Computed properties of NbNF (Cmmm)

The starting structure is that of VO2 (P4_2/mnm), with O replaced by equal parts of N and F and V replaced by Nb in one ordered arrangement.

Structure relaxed by PBEsol in a DFT program. Also run on that structure: r2SCAN. Relaxed separately: the machine-learned potential MACE-MPA-0.

Computing times, on virtual CPUs of a shared Intel Xeon (Granite Rapids) server
Method | k-points | One run
PBEsol | 7×7×12 | 39 s on 1 CPU
r2SCAN | 7×7×12 | 29 s on 1 CPU
HSE06 | 4×4×7 | 3.4 min on 1 CPU
MACE-MPA-0 | n/a | under 1 s on 1 CPU
One run is the wall time to compute the 6-atom cell from scratch, at fixed geometry with those k-points, plus any analysis of its bands, orbitals and charges, which differs between methods.

A machine-learned potential finds that this structure, once disturbed, distorts and gains at least 204 meV per atom. The density of states is a broadened average over interpolated bands, and can be 20% or more from the value at the Fermi level itself.

data_NbNF
_symmetry_space_group_name_H-M 'Cmmm'
_symmetry_Int_Tables_number 65
_cell_length_a 6.714
_cell_length_b 7.551
_cell_length_c 2.971
_cell_angle_alpha 90
_cell_angle_beta 90
_cell_angle_gamma 90
loop_
_atom_site_label
_atom_site_fract_x
_atom_site_fract_y
_atom_site_fract_z
N1 0.2933 0 0
F1 0 0.2154 0.5
Nb1 0 0 0
Nb2 0 0.5 0.5

Property | Method and value
Formation energy (eV/atom) | PBEsol gives −1.508
Volume per atom (Å³) | PBEsol gives 12.55, MACE-MPA-0 gives 13.41
Bulk modulus (GPa) | MACE-MPA-0 gives 126
Density of states at E_F (states/eV per atom) | PBEsol gives 0.53, r2SCAN gives 0.47
Highest phonon at Γ (cm⁻¹) | PBEsol gives 830, MACE-MPA-0 gives 631

It has no band gap in PBEsol, and the states at the Fermi level are mainly Nb d.

At 0 K, PBEsol finds it unstable, with imaginary vibration at the zone centre (down to 72i cm⁻¹).